La2MnPd3P4 (P-4m2)

This crystal was built from La2MnIr3P4 (P-4m2) by replacing Ir by Pd.

Method
Structure relaxed by PBEsol in our DFT code. Also run on that structure: r2SCAN+SOC (VASP). Relaxed separately: the hybrid HSE06 (our DFT code).

Computing times, on virtual CPUs of a shared AMD EPYC server
Method | k-points | One run
PBEsol (our DFT code) | 8×8×3 | 70 s on 1 CPU
r2SCAN (our DFT code) | 8×8×3 | 79 s on 1 CPU
r2SCAN+SOC (VASP) | 8×8×3 | not given
SCAN+rVV10 (VASP) | 8×8×3 | not given
HISS (our DFT code) | 8×8×3 | 1.9 min on 8 CPUs
HSE06 (our DFT code) | 8×8×3 | 2.3 min on 8 CPUs
PBEsol+DMFT (w2dynamics) | 8×8×4 | not given
One run is the wall time to compute the 10-atom cell from scratch, at fixed geometry with those k-points, plus any analysis of its bands, orbitals and charges, which differs between methods. DMFT's k-points and times are for primitive cells, which can have fewer atoms, and one run covers its bands and all the iterations of its loop.

The formation energy's elemental references include antiferromagnetic fcc Mn and orthorhombic P. HSE06 tends to make a metal's bands too wide and its moments too large, so a GGA is often nearer to measurement. Bulk La2MnPd3P4 was computed with parallel spins. At its relaxed geometry under PBEsol, the lower of two antiparallel starts ends about 105 meV per magnetic atom lower, so the moment, gap and stability given are not the ground state's.

Structure
The crystal is tetragonal (P-4m2). Its primitive cell in JSON:
{"lattice_angstrom": [[4.2537, 0.0, 0.0], [0.0, 4.2537, 0.0], [0.0, 0.0, 9.5508]], "species": ["P", "P", "P", "P", "Mn", "La", "La", "Pd", "Pd", "Pd"], "fractional": [[0.5, 0.5, 0.5], [0.0, 0.0, 0.5], [0.0, 0.5, 0.871], [0.5, 0.0, 0.129], [0.0, 0.0, 0.0], [0.0, 0.5, 0.2579], [0.5, 0.0, 0.7421], [0.5, 0.5, 0.0], [0.0, 0.5, 0.616], [0.5, 0.0, 0.384]]}

Properties
Formation energy (eV/atom): PBEsol gives −0.995
Spin moment per atom (μB): PBEsol gives 0.34, HSE06 gives 0.44, r2SCAN+SOC gives 0.41
Volume per atom (Å³): PBEsol gives 17.28
Bulk modulus (GPa): PBEsol gives 124

It has no band gap in PBEsol. It has none in HISS or HSE06 either. The machine-learned potential SevenNet-0 disagrees on the bulk modulus, giving 88 GPa. Dynamical mean-field theory (PBEsol+DMFT in w2dynamics; U = 6 eV and J = 0.76 eV on Mn d; U = 5.1 eV and J = 0.7 eV on Pd d; a static U of 2 eV on P p; no 4f states) describes the paramagnet at 600 K. Such results depend on U and J, and some true Mott insulators stay metals. The paramagnet is a bad metal, in which d electrons of Mn scatter too strongly to form quasiparticles, so it has no mass enhancement. It has unscreened d moments of up to 3.3 μB.

Stability
At 0 K, PBEsol finds no imaginary vibration at the zone centre, though the machine-learned potential SevenNet-0 finds it unstable, with imaginary vibration in a supercell of 40 atoms (down to 87i cm⁻¹).